Relaxed structures: Ca2MgGa3Al4

One point defect at a time was put into Ca2MgGa3Al4: Al-on-Ca antisite; B interstitial. The perfect cell has 30 atoms. Its lattice was held, and the atoms relaxed.

A neutral Al-on-Ca antisite in Ca2MgGa3Al4 (P-4m2), 30-atom cell, relaxed in r2SCAN:
30
Lattice="-4.2821 4.2821 0 -4.2821 -8.5642 0 0 0 11.2464" pbc="T T T"
Ga -2.141 -2.141 0.087
Mg -4.282 0 0.113
Al -2.233 -4.383 1.69
Al -6.423 -4.282 1.707
Al -2.05 0.101 1.69
Al -4.282 -6.423 2.048
Ca -4.259 -2.122 2.971
Ca -4.305 2.122 2.971
Ga -6.423 -4.282 4.165
Ga -2.15 -4.288 4.164
Ga -2.132 0.006 4.164
Al -4.28 -8.532 5.632
Al -6.389 -6.425 5.634
Al -4.284 -4.314 5.632
Al -6.457 -2.139 5.634
Al -2.141 -2.141 5.654
Al -4.282 0 5.652
Ga -4.298 -2.158 7.141
Ga -4.267 2.158 7.141
Ga -4.282 -6.423 7.183
Ca -2.159 -4.294 8.341
Ca -2.123 0.012 8.341
Ca -6.423 -4.282 8.354
Al -4.236 -2.074 9.624
Al -4.328 2.074 9.624
Al -4.282 -6.423 9.672
Mg -4.319 -4.214 11.229
Ga -6.39 -2.158 11.229
Ga -2.175 2.158 11.229
Mg -4.245 4.214 11.229

A neutral Al-on-Ca antisite in Ca2MgGa3Al4 (P-4m2), 30-atom cell, relaxed in PBEsol:
30
Lattice="-4.252 4.252 0 -4.252 -8.504 0 0 0 11.2422" pbc="T T T"
Ga -2.126 -2.126 0.082
Mg -4.252 0 0.082
Al -2.209 -4.365 1.672
Al -6.378 -4.252 1.678
Al -2.043 0.113 1.672
Al -4.252 -6.378 2.539
Ca -4.219 -2.112 2.941
Ca -4.285 2.112 2.941
Ga -6.378 -4.252 4.122
Ga -6.377 -0.01 4.134
Ga -2.127 0.01 4.134
Al -4.253 -8.474 5.606
Al -6.353 -6.377 5.613
Al -4.251 -4.282 5.606
Al -6.403 -2.127 5.613
Al -2.126 -2.126 5.642
Al -4.252 0 5.647
Ga -4.265 -2.15 7.139
Ga -4.239 2.15 7.139
Ga -4.252 -6.378 7.154
Ca -6.378 -4.252 8.338
Ca -6.382 -0.015 8.327
Ca -2.122 0.015 8.327
Al -4.252 -6.378 9.62
Al -4.209 -2.09 9.618
Al -4.295 2.09 9.618
Ga -6.4 -6.355 11.206
Mg -8.477 -4.266 11.231
Mg -4.279 -4.238 11.231
Ga -6.356 -2.149 11.206

A neutral B interstitial in Ca2MgGa3Al4 (P-4m2), 30-atom cell, relaxed in r2SCAN:
31
Lattice="-4.2821 4.2821 0 -4.2821 -8.5642 0 0 0 11.2464" pbc="T T T"
Mg -4.28 4.25 0.008
Ga -6.624 -2.21 0.737
Al -2.308 -0.057 1.491
Al -2.392 -4.203 1.714
Al -6.491 -4.472 1.781
Ca -4.376 2.051 2.884
Ca -4.334 -6.525 2.995
Ca -4.385 -2.146 3.07
Ga -2.154 -0.042 4.004
Ga -6.479 -4.411 4.208
Ga -2.168 -4.297 4.151
Al -4.292 -4.391 5.608
Al -6.431 -2.205 5.596
Al -2.01 -2.139 5.567
Al -0.044 -0.073 5.632
Al -4.234 0.029 5.571
Al -2.117 2.022 5.642
Ga -4.149 -2.164 6.898
Ga -4.254 -6.501 7.129
Ga -4.214 2.093 7.181
Ca -6.302 -0.09 8.156
Ca -6.344 -4.335 8.262
Ca -2.004 -0.01 8.367
Al -4.137 -2.212 9.313
Al -3.926 -6.36 9.623
Al -4.191 2.018 9.686
B -6.088 -2.156 10.006
Ga -6.284 -6.45 11.214
Mg -4.554 -4.075 11.193
Ga -2.162 -2.21 11.169
Mg -4.627 -0.317 11.173

A neutral B interstitial in Ca2MgGa3Al4 (P-4m2), 30-atom cell, relaxed in PBEsol:
31
Lattice="-4.252 4.252 0 -4.252 -8.504 0 0 0 11.2422" pbc="T T T"
Mg -4.242 4.207 0
Ga -6.596 -2.195 0.747
Al -2.302 -0.049 1.483
Al -2.406 -4.147 1.712
Al -6.44 -4.47 1.782
Ca -4.351 2.033 2.893
Ca -4.293 -6.484 3.009
Ca -4.364 -2.126 3.078
Ga -2.134 -0.041 3.986
Ga -2.152 -4.271 4.141
Ga -6.432 -4.381 4.202
Al -4.262 -4.366 5.61
Al -6.398 -2.19 5.6
Al -1.995 -2.121 5.562
Al -0.045 -0.071 5.633
Al -4.202 0.037 5.564
Al -2.103 2.005 5.644
Ga -4.13 -2.145 6.893
Ga -4.23 -6.455 7.149
Ga -4.188 2.081 7.19
Ca -6.252 -0.096 8.152
Ca -6.298 -4.293 8.263
Ca -1.98 -0.013 8.352
Al -4.077 -2.186 9.3
Al -3.899 -6.303 9.632
Al -4.148 1.979 9.682
B -6.033 -2.147 10.005
Ga -6.212 -6.407 11.188
Mg -4.541 -4.02 11.175
Ga -2.134 -2.188 11.155
Mg -4.615 -0.331 11.176
